Tetragonal ScRuCo2C from first principles

The starting structure is a calculated one from the Open Quantum Materials Database.

How was it computed?
Structure relaxed by r2SCAN in our DFT code. Relaxed separately: the hybrid HSE06 (our DFT code) and PBEsol (our DFT code).

Computing times, on virtual CPUs of a shared AMD EPYC server
Method | k-points | One run
r2SCAN (our DFT code) | 11×11×10 | 74 s on 1 CPU
PBEsol (our DFT code) | 11×11×10 | 50 s on 1 CPU
TASK (VASP) | 11×11×10 | not given
r2SCAN (our DFT code, second run) | 11×11×10 | 48 s on 1 CPU
HSE06 (our DFT code) | 9×9×8 | 48 s on 8 CPUs
PBEsol+DMFT (w2dynamics) | 14×14×14 | not given
One run is the wall time to compute the 5-atom cell from scratch, at fixed geometry with those k-points, plus any analysis of its bands, orbitals and charges, which differs between methods. DMFT's k-points and times are for primitive cells, which can have fewer atoms, and one run covers its bands and all the iterations of its loop.

r2SCAN tends to overstate a metal's moments. The formation energy's elemental references include diamond-cubic C. HSE06 tends to make a metal's bands too wide and its moments too large, so a GGA is often nearer to measurement. The density of states is a broadened average over interpolated bands, and can be 20% or more from the value at the Fermi level itself. Bulk ScRuCo2C was computed with parallel spins. At its relaxed geometry under PBEsol, the lower of two antiparallel starts ends within 15 meV per magnetic atom, so the true order is left open. That test may not hold for r2SCAN, which finds much larger moments.

Where are the atoms?
data_ScRuCo2C
_symmetry_space_group_name_H-M 'P4/mmm'
_symmetry_Int_Tables_number 123
_cell_length_a 3.837
_cell_length_b 3.837
_cell_length_c 4.023
_cell_angle_alpha 90
_cell_angle_beta 90
_cell_angle_gamma 90
loop_
_atom_site_label
_atom_site_fract_x
_atom_site_fract_y
_atom_site_fract_z
C1 0.5 0.5 0.5
Sc1 0 0 0
Co1 0 0.5 0.5
Ru1 0.5 0.5 0

What does the calculation predict?
Property | r2SCAN | HSE06 | PBEsol
Formation energy (eV/atom) | −0.276 | n/a | −0.346
Spin moment per atom (μB) | 0.32 | 0.49 | 0.19
Volume per atom (Å³) | 11.85 | n/a | 11.51
Bulk modulus (GPa) | n/a | n/a | 239
Density of states at E_F (states/eV per atom) | 0.40 | 0.29 | 0.43

It has no band gap in r2SCAN, and the states at the Fermi level are mainly Co d and Ru d. It has none in HSE06 either. Dynamical mean-field theory (PBEsol+DMFT in w2dynamics; U = 7.3 eV and J = 0.88 eV on Co d; U = 4.7 eV and J = 0.62 eV on Ru d) describes the paramagnet at 600 K. Such results depend on U and J. The paramagnet is a Fermi liquid. It has a mass enhancement of 1.7 and no large unscreened d moment.

What is known of its stability?
At 0 K, r2SCAN finds no imaginary vibration at the zone centre.